Crystal record: Gd2Co3Sn5 (Ibam)

The starting structure is that of Pr2Co3Ge5 (Ibam), with Pr replaced by Gd, and Ge replaced by Sn.

Method
VASP relaxed the atoms and the lattice in PBE+U, with PBE PAW potentials (Co, Sn_d, Gd), a 520 eV cutoff, Gaussian smearing of 0.1 eV, U = 6 eV on Gd f and 5×5×5 k-points along the computed cell's own vectors. The spins are collinear and spin–orbit coupling is left out, so no moment has an orbital part. An atom's moment is the part within a sphere round it, so the atoms' moments needn't add up to the cell's. In a test, such moments on V to Ni lay typically 0.2 to 0.4 μB from measured ordered moments. In a test, a search of spin orders like the one below ended with antiparallel spins for three in four known antiferromagnets, and with parallel ones for seven in eight ferromagnets.

Computing times, on virtual CPUs of a shared server
Method | k-points | Work | Runs | Total CPU time
PBE+U (VASP) | 5×5×5 | 1 cell of 20 atoms, relaxed | 5 | 68 h
A total includes any relaxation, mostly from another method's geometry, and further runs for band edges, spin states, other properties or references, whose cells and meshes can differ.

The PBE+U formation energy is against the pure elements, each relaxed by the same method, and has no fitted corrections. In a test on known compounds, such values lay typically 0.05 eV per atom from measured enthalpies, and over 0.18 in one case of ten. It doesn't show whether the crystal is stable against other compounds.

Results
Property | Method and value
Net spin moment of the 20-atom cell | PBE+U gives 27.41 μB
Formation energy | PBE+U gives −0.335 eV/atom
Volume | PBE+U gives 20.68 Å³ per atom

In PBE+U the state given has antiparallel spins that don't cancel, and no gap or one of under 0.1 eV. Its spins started with sizes of 2.5 μB on Co and 7 μB on Gd. The crystal was first relaxed from a start with the spin of Gd opposed to those of the 3d metals, and two other patterns of signs were then tried at that geometry. The first state is the one given. The nearest other had parallel spins, with a net moment of 30.25 μB for this cell, and lay within 1 meV per atom of Co or Gd of it, above or below. So small a difference leaves the true order open. The relaxation kept the symmetry of the atoms and their starting spins. Any distortions of under 0.02 Å were then averaged out.

Structure
The crystal is orthorhombic (Ibam). Its 20-atom cell in JSON:
{"lattice_angstrom": [[-5.2167, 6.3292, 3.132], [5.2167, -6.3292, 3.132], [5.2167, 6.3292, -3.132]], "species": ["Co", "Co", "Co", "Co", "Co", "Co", "Sn", "Sn", "Sn", "Sn", "Sn", "Sn", "Sn", "Sn", "Sn", "Sn", "Gd", "Gd", "Gd", "Gd"], "fractional": [[0.3572, 0.8996, 0.2568], [0.6428, 0.1004, 0.7432], [0.1428, 0.3996, 0.5424], [0.8572, 0.6004, 0.4576], [0.75, 0.75, 0.0], [0.25, 0.25, 0.0], [0.9712, 0.75, 0.2212], [0.5288, 0.75, 0.7788], [0.0288, 0.25, 0.7788], [0.4712, 0.25, 0.2212], [0.4198, 0.6755, 0.0953], [0.5802, 0.3245, 0.9047], [0.0802, 0.1755, 0.2556], [0.9198, 0.8245, 0.7444], [0.75, 0.25, 0.5], [0.25, 0.75, 0.5], [0.1518, 0.7309, 0.8827], [0.8482, 0.2691, 0.1173], [0.3482, 0.2309, 0.579], [0.6518, 0.7691, 0.421]]}

Spin moments in μB, in the same order of atoms:
PBE+U: −0.08 −0.08 −0.08 −0.08 −0.69 −0.69 0.00 0.00 0.00 0.00 0.00 0.00 0.00 0.00 0.00 0.00 6.93 6.93 6.93 6.93